Li3CuB4C4 (P2/m)

Li3CuB4C4 was derived from Li3AgB4C4 (P2/m; itself made from LiBC by substitution) by replacing Ag by Cu.

How was it computed?
We optimised the atoms and lattice with plane-wave PBE in GPAW, keeping the symmetry.

Computing times, on virtual CPUs of a shared server
Method | k-points | One run
PBE (GPAW) | 6×11×4 | 4.7 min on 2 CPUs
One run is the wall time to compute the 12-atom cell from scratch, at fixed geometry with those k-points, plus any analysis of its bands, orbitals and charges, which differs between methods.

The cell's proportions changed by 24% as it relaxed. A machine-learned potential finds that this structure, once disturbed, distorts and gains at least 9 meV per atom. The formation energy's elemental references include diamond-cubic C.

What does the calculation predict?
Band gap (eV): PBE gives 0.26
Formation energy (eV/atom): PBE gives −0.252
Volume per atom (Å³): PBE gives 8.06

The machine-learned potential PET-MAD-S 1.6 has no result, as it relaxes the crystal to another structure.

Where are the atoms?
Monoclinic, P2/m (No. 10), with a = 4.768 Å, b = 2.765 Å, c = 7.458 Å, β = 100.6°
Li 1a (0, 0, 0), 1c (0, 0, 1/2), 1h (1/2, 1/2, 1/2)
B 2m (0.598, 0, 0.255), 2n (0.104, 1/2, 0.263)
C 2m (0.269, 0, 0.271), 2n (0.232, 1/2, 0.745)
Cu 1e (1/2, 1/2, 0)

Cu has 4 B at 2.33 and 2 C at 2.09 Å.